Relaxed structures: Ti2InAl

Biaxial strain was applied to Ti2InAl in the (100) plane. Positive strain is tensile. The atoms and the rest of the lattice relaxed, so that the only stress is the imposed one.

Ti2InAl (P4/mmm), relaxed in PBEsol (our DFT code):
{"group": "P4/mmm", "cell": {"a": 2.878, "c": 8.256}, "sites": [["Al", "1d", 0.5, 0.5, 0.5], ["In", "1c", 0.5, 0.5, 0], ["Ti", "2g", 0, 0, 0.2697]]}

Ti2InAl (P4/mmm), relaxed in AM05 (VASP):
{"group": "P4/mmm", "cell": {"a": 2.878, "c": 8.252}, "sites": [["Al", "1d", 0.5, 0.5, 0.5], ["In", "1c", 0.5, 0.5, 0], ["Ti", "2g", 0, 0, 0.2697]]}

Ti2InAl (P4/mmm), relaxed in r2SCAN+SOC (our DFT code):
{"group": "P4/mmm", "cell": {"a": 2.894, "c": 8.347}, "sites": [["Al", "1d", 0.5, 0.5, 0.5], ["In", "1c", 0.5, 0.5, 0], ["Ti", "2g", 0, 0, 0.2701]]}

Ti2InAl (P4/mmm), relaxed in HSE06 (our DFT code):
{"group": "P4/mmm", "cell": {"a": 2.887, "c": 8.351}, "sites": [["Al", "1d", 0.5, 0.5, 0.5], ["In", "1c", 0.5, 0.5, 0], ["Ti", "2g", 0, 0, 0.2686]]}

Ti2InAl (P4/mmm), relaxed in LDA (CP2K):
{"group": "P4/mmm", "cell": {"a": 2.846, "c": 8.17}, "sites": [["Al", "1d", 0.5, 0.5, 0.5], ["In", "1c", 0.5, 0.5, 0], ["Ti", "2g", 0, 0, 0.27]]}

Ti2InAl (P4/mmm), -1.6% biaxial strain in the (100) plane, relaxed in r2SCAN (our DFT code):
{"group": "Pmmm", "cell": {"a": 2.849, "b": 2.924, "c": 8.21}, "sites": [["Al", "1h", 0.5, 0.5, 0.5], ["In", "1f", 0.5, 0.5, 0], ["Ti", "2q", 0, 0, 0.2699]]}

Ti2InAl (P4/mmm), -1.6% biaxial strain in the (100) plane, relaxed in PBEsol (our DFT code):
{"group": "Pmmm", "cell": {"a": 2.832, "b": 2.912, "c": 8.124}, "sites": [["Al", "1h", 0.5, 0.5, 0.5], ["In", "1f", 0.5, 0.5, 0], ["Ti", "2q", 0, 0, 0.2693]]}

Ti2InAl (P4/mmm), -1.6% biaxial strain in the (100) plane, relaxed in r2SCAN+SOC (our DFT code):
{"group": "Pmmm", "cell": {"a": 2.848, "b": 2.924, "c": 8.213}, "sites": [["Al", "1h", 0.5, 0.5, 0.5], ["In", "1f", 0.5, 0.5, 0], ["Ti", "2q", 0, 0, 0.2698]]}

Ti2InAl (P4/mmm), -1.6% biaxial strain in the (100) plane, relaxed in HSE06 (our DFT code):
{"group": "Pmmm", "cell": {"a": 2.841, "b": 2.917, "c": 8.22}, "sites": [["Al", "1h", 0.5, 0.5, 0.5], ["In", "1f", 0.5, 0.5, 0], ["Ti", "2q", 0, 0, 0.2687]]}

Ti2InAl (P4/mmm), -1.6% biaxial strain in the (100) plane, relaxed in LDA (CP2K):
{"group": "Pmmm", "cell": {"a": 2.801, "b": 2.884, "c": 8.039}, "sites": [["Al", "1h", 0.5, 0.5, 0.5], ["In", "1f", 0.5, 0.5, 0], ["Ti", "2q", 0, 0, 0.2698]]}

Ti2InAl (P4/mmm), -0.8% biaxial strain in the (100) plane, relaxed in r2SCAN (our DFT code):
{"group": "Pmmm", "cell": {"a": 2.872, "b": 2.909, "c": 8.276}, "sites": [["Al", "1h", 0.5, 0.5, 0.5], ["In", "1f", 0.5, 0.5, 0], ["Ti", "2q", 0, 0, 0.2701]]}

Ti2InAl (P4/mmm), -0.8% biaxial strain in the (100) plane, relaxed in PBEsol (our DFT code):
{"group": "Pmmm", "cell": {"a": 2.855, "b": 2.894, "c": 8.19}, "sites": [["Al", "1h", 0.5, 0.5, 0.5], ["In", "1f", 0.5, 0.5, 0], ["Ti", "2q", 0, 0, 0.2695]]}

Ti2InAl (P4/mmm), -0.8% biaxial strain in the (100) plane, relaxed in r2SCAN+SOC (our DFT code):
{"group": "Pmmm", "cell": {"a": 2.871, "b": 2.908, "c": 8.28}, "sites": [["Al", "1h", 0.5, 0.5, 0.5], ["In", "1f", 0.5, 0.5, 0], ["Ti", "2q", 0, 0, 0.27]]}

Ti2InAl (P4/mmm), -0.8% biaxial strain in the (100) plane, relaxed in HSE06 (our DFT code):
{"group": "Pmmm", "cell": {"a": 2.864, "b": 2.902, "c": 8.287}, "sites": [["Al", "1h", 0.5, 0.5, 0.5], ["In", "1f", 0.5, 0.5, 0], ["Ti", "2q", 0, 0, 0.2685]]}

Ti2InAl (P4/mmm), -0.8% biaxial strain in the (100) plane, relaxed in LDA (CP2K):
{"group": "Pmmm", "cell": {"a": 2.824, "b": 2.864, "c": 8.104}, "sites": [["Al", "1h", 0.5, 0.5, 0.5], ["In", "1f", 0.5, 0.5, 0], ["Ti", "2q", 0, 0, 0.2699]]}

Ti2InAl (P4/mmm), +0.8% biaxial strain in the (100) plane, relaxed in r2SCAN (our DFT code):
{"group": "Pmmm", "cell": {"a": 2.883, "b": 2.918, "c": 8.41}, "sites": [["Al", "1h", 0.5, 0.5, 0.5], ["In", "1f", 0.5, 0.5, 0], ["Ti", "2q", 0, 0, 0.2703]]}

Ti2InAl (P4/mmm), +0.8% biaxial strain in the (100) plane, relaxed in PBEsol (our DFT code):
{"group": "Pmmm", "cell": {"a": 2.863, "b": 2.901, "c": 8.322}, "sites": [["Al", "1h", 0.5, 0.5, 0.5], ["In", "1f", 0.5, 0.5, 0], ["Ti", "2q", 0, 0, 0.2697]]}

Ti2InAl (P4/mmm), +0.8% biaxial strain in the (100) plane, relaxed in r2SCAN+SOC (our DFT code):
{"group": "Pmmm", "cell": {"a": 2.881, "b": 2.917, "c": 8.413}, "sites": [["Al", "1h", 0.5, 0.5, 0.5], ["In", "1f", 0.5, 0.5, 0], ["Ti", "2q", 0, 0, 0.2701]]}

Ti2InAl (P4/mmm), +0.8% biaxial strain in the (100) plane, relaxed in HSE06 (our DFT code):
{"group": "Pmmm", "cell": {"a": 2.873, "b": 2.91, "c": 8.42}, "sites": [["Al", "1h", 0.5, 0.5, 0.5], ["In", "1f", 0.5, 0.5, 0], ["Ti", "2q", 0, 0, 0.2689]]}

Ti2InAl (P4/mmm), +0.8% biaxial strain in the (100) plane, relaxed in LDA (CP2K):
{"group": "Pmmm", "cell": {"a": 2.831, "b": 2.869, "c": 8.235}, "sites": [["Al", "1h", 0.5, 0.5, 0.5], ["In", "1f", 0.5, 0.5, 0], ["Ti", "2q", 0, 0, 0.27]]}

Ti2InAl (P4/mmm), +1.6% biaxial strain in the (100) plane, relaxed in r2SCAN (our DFT code):
{"group": "Pmmm", "cell": {"a": 2.871, "b": 2.942, "c": 8.477}, "sites": [["Al", "1h", 0.5, 0.5, 0.5], ["In", "1f", 0.5, 0.5, 0], ["Ti", "2q", 0, 0, 0.2703]]}

Ti2InAl (P4/mmm), +1.6% biaxial strain in the (100) plane, relaxed in PBEsol (our DFT code):
{"group": "Pmmm", "cell": {"a": 2.849, "b": 2.924, "c": 8.388}, "sites": [["Al", "1h", 0.5, 0.5, 0.5], ["In", "1f", 0.5, 0.5, 0], ["Ti", "2q", 0, 0, 0.2697]]}

Ti2InAl (P4/mmm), +1.6% biaxial strain in the (100) plane, relaxed in AM05 (VASP):
{"group": "Pmmm", "cell": {"a": 2.85, "b": 2.924, "c": 8.384}, "sites": [["Al", "1h", 0.5, 0.5, 0.5], ["In", "1f", 0.5, 0.5, 0], ["Ti", "2q", 0, 0, 0.2697]]}

Ti2InAl (P4/mmm), +1.6% biaxial strain in the (100) plane, relaxed in r2SCAN+SOC (our DFT code):
{"group": "Pmmm", "cell": {"a": 2.869, "b": 2.94, "c": 8.48}, "sites": [["Al", "1h", 0.5, 0.5, 0.5], ["In", "1f", 0.5, 0.5, 0], ["Ti", "2q", 0, 0, 0.2702]]}

Ti2InAl (P4/mmm), +1.6% biaxial strain in the (100) plane, relaxed in HSE06 (our DFT code):
{"group": "Pmmm", "cell": {"a": 2.859, "b": 2.933, "c": 8.487}, "sites": [["Al", "1h", 0.5, 0.5, 0.5], ["In", "1f", 0.5, 0.5, 0], ["Ti", "2q", 0, 0, 0.2695]]}

Ti2InAl (P4/mmm), +1.6% biaxial strain in the (100) plane, relaxed in LDA (CP2K):
{"group": "Pmmm", "cell": {"a": 2.816, "b": 2.892, "c": 8.3}, "sites": [["Al", "1h", 0.5, 0.5, 0.5], ["In", "1f", 0.5, 0.5, 0], ["Ti", "2q", 0, 0, 0.27]]}

Ti2InAl (P4/mmm), +1.6% biaxial strain in the (100) plane, other dimensions held, relaxed in r2SCAN (our DFT code):
{"group": "Pmmm", "cell": {"a": 2.895, "b": 2.942, "c": 8.477}, "sites": [["Al", "1h", 0.5, 0.5, 0.5], ["In", "1f", 0.5, 0.5, 0], ["Ti", "2q", 0, 0, 0.2705]]}

Ti2InAl (P4/mmm), +1.6% biaxial strain in the (100) plane, other dimensions held, relaxed in PBEsol (our DFT code):
{"group": "Pmmm", "cell": {"a": 2.878, "b": 2.924, "c": 8.388}, "sites": [["Al", "1h", 0.5, 0.5, 0.5], ["In", "1f", 0.5, 0.5, 0], ["Ti", "2q", 0, 0, 0.27]]}

Ti2InAl (P4/mmm), +1.6% biaxial strain in the (100) plane, other dimensions held, relaxed in r2SCAN+SOC (our DFT code):
{"group": "Pmmm", "cell": {"a": 2.894, "b": 2.94, "c": 8.48}, "sites": [["Al", "1h", 0.5, 0.5, 0.5], ["In", "1f", 0.5, 0.5, 0], ["Ti", "2q", 0, 0, 0.2704]]}

Ti2InAl (P4/mmm), +1.6% biaxial strain in the (100) plane, other dimensions held, relaxed in HSE06 (our DFT code):
{"group": "Pmmm", "cell": {"a": 2.887, "b": 2.933, "c": 8.487}, "sites": [["Al", "1h", 0.5, 0.5, 0.5], ["In", "1f", 0.5, 0.5, 0], ["Ti", "2q", 0, 0, 0.2694]]}

Ti2InAl (P4/mmm), +1.6% biaxial strain in the (100) plane, other dimensions held, relaxed in LDA (CP2K):
{"group": "Pmmm", "cell": {"a": 2.846, "b": 2.892, "c": 8.3}, "sites": [["Al", "1h", 0.5, 0.5, 0.5], ["In", "1f", 0.5, 0.5, 0], ["Ti", "2q", 0, 0, 0.2702]]}
